Relaxed structures: Ga2NP

In Ga2NP, every Ga atom was replaced by Al or In. Each began in the structure of Ga2NP, and the atoms and the lattice relaxed within its symmetry.

Al2NP (R3m), held on the lattice of Ga2NP, relaxed in PBE (VASP):
{"group": "R3m", "cell": {"a": 3.561, "c": 17.663}, "sites": [["Al", "3a", 0, 0, 0.012], ["Al", "3a", 0, 0, 0.4853], ["N", "3a", 0, 0, 0.3761], ["P", "3a", 0, 0, 0.8765]]}
